Relaxed structures: Ta4NbMo5

Films of Ta4NbMo5 with (110) faces were cut to different thicknesses. Each has the bulk's composition, and bare surfaces. The in-plane lattice was held at the bulk's, and all atoms relaxed.

The (110) surface of Ta4NbMo5 (P4/mmm), 4.5 Å film, relaxed in r2SCAN:
20
Lattice="16.0832 0 0 0 4.5496 0 0 0 15.2598" pbc="T T F"
Mo 1.607 0 6.592
Mo 4.827 0 6.557
Mo 8.042 0 6.557
Mo 11.256 0 6.557
Mo 14.476 0 6.592
Nb 0 2.275 6.55
Ta 3.232 2.275 6.585
Ta 6.438 2.275 6.583
Ta 9.645 2.275 6.583
Ta 12.852 2.275 6.585
Nb 0 0 8.71
Ta 3.232 0 8.675
Ta 6.438 0 8.676
Ta 9.645 0 8.676
Ta 12.852 0 8.675
Mo 1.607 2.275 8.668
Mo 4.827 2.275 8.703
Mo 8.042 2.275 8.703
Mo 11.256 2.275 8.703
Mo 14.476 2.275 8.668

The (110) surface of Ta4NbMo5 (P4/mmm), 4.5 Å film, relaxed in PBEsol:
20
Lattice="15.9837 0 0 0 4.5196 0 0 0 15.2598" pbc="T T F"
Mo 1.597 0 6.603
Mo 4.797 0 6.577
Mo 7.992 0 6.579
Mo 11.186 0 6.577
Mo 14.387 0 6.603
Nb 0 2.26 6.561
Ta 3.208 2.26 6.58
Ta 6.396 2.26 6.579
Ta 9.587 2.26 6.579
Ta 12.776 2.26 6.58
Nb 0 0 8.699
Ta 3.208 0 8.68
Ta 6.396 0 8.68
Ta 9.587 0 8.68
Ta 12.776 0 8.68
Mo 1.597 2.26 8.657
Mo 4.797 2.26 8.683
Mo 7.992 2.26 8.681
Mo 11.186 2.26 8.683
Mo 14.387 2.26 8.657

The (110) surface of Ta4NbMo5 (P4/mmm), 6.8 Å film, relaxed in r2SCAN:
30
Lattice="16.0832 0 0 0 4.5496 0 0 0 17.5196" pbc="T T F"
Mo 1.614 0 6.53
Mo 4.829 0 6.504
Mo 8.042 0 6.505
Mo 11.254 0 6.504
Mo 14.469 0 6.53
Nb 0 2.275 6.512
Ta 3.229 2.275 6.549
Ta 6.438 2.275 6.548
Ta 9.645 2.275 6.548
Ta 12.854 2.275 6.549
Nb 0 0 8.76
Ta 3.219 0 8.76
Ta 6.434 0 8.76
Ta 9.649 0 8.76
Ta 12.864 0 8.76
Mo 1.603 2.275 8.76
Mo 4.822 2.275 8.76
Mo 8.042 2.275 8.76
Mo 11.262 2.275 8.76
Mo 14.481 2.275 8.76
Mo 1.614 0 10.99
Mo 4.829 0 11.015
Mo 8.042 0 11.015
Mo 11.254 0 11.015
Mo 14.469 0 10.99
Nb 0 2.275 11.007
Ta 3.229 2.275 10.97
Ta 6.438 2.275 10.972
Ta 9.645 2.275 10.972
Ta 12.854 2.275 10.97

The (110) surface of Ta4NbMo5 (P4/mmm), 6.8 Å film, relaxed in PBEsol:
30
Lattice="15.9837 0 0 0 4.5196 0 0 0 17.5196" pbc="T T F"
Mo 4.799 0 6.532
Mo 7.992 0 6.53
Mo 11.184 0 6.532
Nb 0 2.26 6.532
Mo 1.602 0 6.557
Mo 14.382 0 6.557
Ta 3.208 2.26 6.56
Ta 6.399 2.26 6.557
Ta 9.584 2.26 6.557
Ta 12.775 2.26 6.56
Nb 0 0 8.76
Ta 3.199 0 8.76
Ta 6.394 0 8.76
Ta 9.59 0 8.76
Ta 12.785 0 8.76
Mo 1.591 2.26 8.76
Mo 4.79 2.26 8.76
Mo 7.992 2.26 8.76
Mo 11.194 2.26 8.76
Mo 14.393 2.26 8.76
Mo 1.602 0 10.962
Mo 4.799 0 10.987
Mo 7.992 0 10.99
Mo 11.184 0 10.987
Mo 14.382 0 10.962
Nb 0 2.26 10.987
Ta 3.208 2.26 10.96
Ta 6.399 2.26 10.962
Ta 9.584 2.26 10.962
Ta 12.775 2.26 10.96

The (110) surface of Ta4NbMo5 (P4/mmm), 9.0 Å film, relaxed in r2SCAN:
40
Lattice="16.0832 0 0 0 4.5496 0 0 0 19.7794" pbc="T T F"
Mo 1.612 0 6.521
Mo 4.826 0 6.501
Mo 8.042 0 6.502
Mo 11.257 0 6.501
Mo 14.471 0 6.521
Nb 0 2.275 6.53
Ta 3.225 2.275 6.574
Ta 6.436 2.275 6.572
Ta 9.647 2.275 6.572
Ta 12.859 2.275 6.574
Nb 0 0 8.738
Ta 3.22 0 8.743
Ta 6.434 0 8.74
Ta 9.649 0 8.74
Ta 12.863 0 8.743
Mo 1.604 2.275 8.739
Mo 4.824 2.275 8.746
Mo 8.042 2.275 8.747
Mo 11.259 2.275 8.746
Mo 14.48 2.275 8.739
Mo 1.604 0 11.04
Mo 4.824 0 11.033
Mo 8.042 0 11.033
Mo 11.259 0 11.033
Mo 14.48 0 11.04
Nb 0 2.275 11.041
Ta 3.22 2.275 11.036
Ta 6.434 2.275 11.04
Ta 9.649 2.275 11.04
Ta 12.863 2.275 11.036
Nb 0 0 13.249
Ta 3.225 0 13.206
Ta 6.436 0 13.208
Ta 9.647 0 13.208
Ta 12.859 0 13.206
Mo 1.612 2.275 13.258
Mo 4.826 2.275 13.278
Mo 8.042 2.275 13.278
Mo 11.257 2.275 13.278
Mo 14.471 2.275 13.258

The (110) surface of Ta4NbMo5 (P4/mmm), 9.0 Å film, relaxed in PBEsol:
40
Lattice="15.9837 0 0 0 4.5196 0 0 0 19.7794" pbc="T T F"
Mo 4.796 0 6.54
Mo 7.992 0 6.541
Mo 11.188 0 6.54
Mo 1.6 0 6.565
Mo 14.384 0 6.565
Nb 0 2.26 6.556
Ta 3.203 2.26 6.589
Ta 6.397 2.26 6.586
Ta 9.587 2.26 6.586
Ta 12.78 2.26 6.589
Nb 0 0 8.749
Ta 6.394 0 8.749
Ta 9.59 0 8.749
Mo 1.592 2.26 8.748
Mo 14.391 2.26 8.748
Ta 3.199 0 8.753
Ta 12.785 0 8.753
Mo 4.793 2.26 8.753
Mo 7.992 2.26 8.754
Mo 11.191 2.26 8.753
Mo 1.592 0 11.031
Mo 4.793 0 11.027
Mo 7.992 0 11.026
Mo 11.191 0 11.027
Mo 14.391 0 11.031
Nb 0 2.26 11.031
Ta 3.199 2.26 11.026
Ta 6.394 2.26 11.031
Ta 9.59 2.26 11.031
Ta 12.785 2.26 11.026
Nb 0 0 13.224
Ta 3.203 0 13.19
Ta 6.397 0 13.193
Ta 9.587 0 13.193
Ta 12.78 0 13.19
Mo 1.6 2.26 13.215
Mo 4.796 2.26 13.239
Mo 7.992 2.26 13.239
Mo 11.188 2.26 13.239
Mo 14.384 2.26 13.215
